Ba8SbP3 (Amm2)

This crystal was modelled from Ba2Sb (I4/mmm) by replacing 75% of the Sb by P in an ordered pattern.

Method
Our DFT code relaxed the cell in r2SCAN, with our DFT code's soft PAW datasets, plane waves to 500 eV, Gaussian smearing of 0.1 eV. A copy was also relaxed with the hybrid HSE06 (our DFT code) and PBEsol (our DFT code).

Computing times, on virtual CPUs of a shared AMD EPYC server
Method | k-points | One run
r2SCAN (our DFT code) | 4×4×4 | 1.7 min on 1 CPU
PBEsol (our DFT code) | 4×4×4 | 46 s on 1 CPU
TM (VASP) | 4×4×4 | not given
r2SCAN+SOC (our DFT code) | 4×4×4 | 2.1 min on 2 CPUs
HSE06 (our DFT code) | 4×4×4 | 76 s on 6 CPUs
One run is the wall time to compute the 12-atom cell from scratch, at fixed geometry with those k-points, plus any analysis of its bands, orbitals and charges, which differs between methods.

A machine-learned potential finds that this structure, once disturbed, distorts and gains at least 19 meV per atom. The formation energy's elemental references include orthorhombic P. HSE06 tends to make a metal's bands too wide and its moments too large, so a GGA is often nearer to measurement. The density of states is a broadened average over interpolated bands, and can be 20% or more from the value at the Fermi level itself.

Structure
data_Ba8SbP3
_symmetry_space_group_name_H-M 'Amm2'
_symmetry_Int_Tables_number 38
_cell_length_a 7.114
_cell_length_b 7.103
_cell_length_c 17.991
_cell_angle_alpha 90
_cell_angle_beta 90
_cell_angle_gamma 90
loop_
_atom_site_label
_atom_site_fract_x
_atom_site_fract_y
_atom_site_fract_z
Sb1 0 0 0.6363
P1 0.5 0 0.1307
P2 0.5 0 0.868
P3 0 0 0.3691
Ba1 0.2557 0.2515 0.4966
Ba2 0 0 0.8247
Ba3 0.5 0 0.312
Ba4 0.5 0 0.6864
Ba5 0 0 0.1861

Properties
Property | r2SCAN | HSE06 | PBEsol
Formation energy (eV/atom) | −0.971 | −0.877 | −0.819
Volume per atom (Å³) | 37.88 | 37.91 | 35.56
Density of states within 0.4 eV of E_F (states/eV per atom) | 0.48 | 0.39 | 0.62

It has no band gap in r2SCAN, and the states at the Fermi level are mainly Ba d and Ba s. It has none in HSE06 either. With 6×6×6 k-points in place of 4×4×4, r2SCAN gives a density of states within 0.4 eV of E_F of 0.55 states/eV per atom.

Stability
At 0 K, r2SCAN finds it unstable, with imaginary vibration at the zone centre (down to 37i cm⁻¹).